Tetragonal MoPtCo6 from first principles

This crystal was modelled from TaIrCo6 (P4/mmm; itself made from IrCo3 by substitution) by replacing Ta by Mo, then replacing Ir by Pt.

VASP relaxed the cell in PBEsol, with PBE PAW potentials (Co, Mo_sv, Pt), a 450 eV cutoff, Gaussian smearing of 0.1 eV. That geometry also served for all-electron LDA (VWN) (FLEUR). A copy was also relaxed with the machine-learned potential PET-OMat-S and OFR2 (VASP).

Computing times, on virtual CPUs of a shared AMD EPYC server
Method | k-points | One run
PBEsol (VASP) | 11×11×6 | not given
LDA (VWN) (FLEUR) | 11×11×6 | 13 min on 8 CPUs
OFR2 (VASP) | 11×11×6 | not given
PET-OMat-S | n/a | under 1 s on 1 CPU
PBEsol+DMFT (w2dynamics) | 14×14×6 | not given
One run is the wall time to compute the 8-atom cell from scratch, at fixed geometry with those k-points, plus any analysis of its bands, orbitals and charges, which differs between methods. DMFT's k-points and times are for primitive cells, which can have fewer atoms, and one run covers its bands and all the iterations of its loop.

OFR2 is an orbital-free form of r2SCAN, made for metals, which takes the density's Laplacian in place of the kinetic energy density. The density of states is a broadened average over interpolated bands, and can be 20% or more from the value at the Fermi level itself. Bulk MoPtCo6 was computed with parallel spins. At its relaxed geometry under PBEsol, one antiparallel start ends about 35 meV per magnetic atom higher, and no other order was tried.

The crystal is tetragonal, P4/mmm (No. 123), with a = 3.568 Å, c = 7.147 Å. Its sites are Co 4i (0, 1/2, 0.246), 1c (1/2, 1/2, 0), 1d (1/2, 1/2, 1/2); Mo 1a (0, 0, 0); Pt 1b (0, 0, 1/2).

Property | PBEsol | PET-OMat-S | OFR2 | LDA (VWN)
Formation energy (eV/atom) | −0.001 | 0.016 | 0.032 | n/a
Spin moment per atom (μB) | 0.78 | n/a | 0.83 | 0.73
Volume per atom (Å³) | 11.38 | 11.78 | 11.43 | n/a
Bulk modulus (GPa) | n/a | 164 | n/a | n/a
Density of states at E_F (states/eV per atom) | 1.12 | n/a | 0.99 | 1.21

It has no band gap in PBEsol, and the states at the Fermi level are mainly Co d. Dynamical mean-field theory (PBEsol+DMFT in w2dynamics; U = 7.3 eV and J = 0.88 eV on Co d; U = 3.2 eV and J = 0.53 eV on Mo d) describes the paramagnet at 600 K. Such results depend on U and J. The paramagnet is a Fermi liquid. It has a mass enhancement of 1.7 and no large unscreened d moment.

At 0 K, PET-OMat-S finds no imaginary vibration in a supercell of 32 atoms.